Relaxed structures: NaO2Cl

In NaO2Cl, every Na atom was replaced by Li, K, Rb or Cs. Each began in the structure of NaO2Cl, and the atoms and the lattice relaxed within its symmetry.

NaO2Cl (C2/c), relaxed in PBEsol (our DFT code):
{"group": "C2/c", "cell": {"a": 6.523, "b": 6.45, "c": 6.447, "beta": 117.46}, "sites": [["Cl", "4e", 0, 0.3463, 0.25], ["Na", "4e", 0, 0.1321, 0.75], ["O", "8f", 0.1374, 0.2039, 0.1581]]}

NaO2Cl (C2/c), relaxed in PBEsol+D3(BJ) (GPAW):
{"group": "C2/c", "cell": {"a": 6.478, "b": 6.263, "c": 6.37, "beta": 118.81}, "sites": [["Cl", "4e", 0, 0.3583, 0.25], ["Na", "4e", 0, 0.1258, 0.75], ["O", "8f", 0.138, 0.2104, 0.1585]]}

NaO2Cl (C2/c), relaxed in PBEsol+D3 (SIESTA):
{"group": "C2/c", "cell": {"a": 6.516, "b": 6.235, "c": 6.335, "beta": 119.67}, "sites": [["Cl", "4e", 0, 0.3663, 0.25], ["Na", "4e", 0, 0.1195, 0.75], ["O", "8f", 0.1395, 0.2164, 0.1591]]}

LiO2Cl (C2/c), unstable to distortion according to a learned potential, relaxed in r2SCAN (our DFT code):
{"group": "C2/c", "cell": {"a": 6.046, "b": 6.188, "c": 5.94, "beta": 119.35}, "sites": [["Cl", "4e", 0, 0.3455, 0.25], ["Li", "4e", 0, 0.155, 0.75], ["O", "8f", 0.1454, 0.1974, 0.1493]]}

LiO2Cl (C2/c), unstable to distortion according to a learned potential, relaxed in PBEsol+D3 (SIESTA):
{"group": "C2/c", "cell": {"a": 5.989, "b": 5.913, "c": 5.902, "beta": 120.17}, "sites": [["Cl", "4e", 0, 0.3544, 0.25], ["Li", "4e", 0, 0.1361, 0.75], ["O", "8f", 0.1521, 0.1942, 0.1535]]}

KO2Cl (C2/c), relaxed in r2SCAN (our DFT code):
{"group": "C2/c", "cell": {"a": 7.063, "b": 6.928, "c": 7.245, "beta": 117.76}, "sites": [["Cl", "4e", 0, 0.3695, 0.25], ["K", "4e", 0, 0.122, 0.75], ["O", "8f", 0.0985, 0.2396, 0.1392]]}

KO2Cl (C2/c), relaxed in HSE06 (our DFT code):
{"group": "C2/c", "cell": {"a": 7.236, "b": 7.217, "c": 7.214, "beta": 113.21}, "sites": [["Cl", "4e", 0, 0.335, 0.25], ["K", "4e", 0, 0.1446, 0.75], ["O", "8f", 0.118, 0.2113, 0.1575]]}

RbO2Cl (C2/c), relaxed in HSE06 (our DFT code):
{"group": "C2/c", "cell": {"a": 7.528, "b": 7.505, "c": 7.565, "beta": 111.07}, "sites": [["Cl", "4e", 0, 0.3318, 0.25], ["O", "8f", 0.1108, 0.2136, 0.1559], ["Rb", "4e", 0, 0.1513, 0.75]]}

CsO2Cl (C2/c), unstable to distortion according to a learned potential, relaxed in HSE06 (our DFT code):
{"group": "C2/c", "cell": {"a": 7.805, "b": 7.87, "c": 8.017, "beta": 108.32}, "sites": [["Cl", "4e", 0, 0.3273, 0.25], ["Cs", "4e", 0, 0.1593, 0.75], ["O", "8f", 0.1008, 0.2153, 0.1513]]}
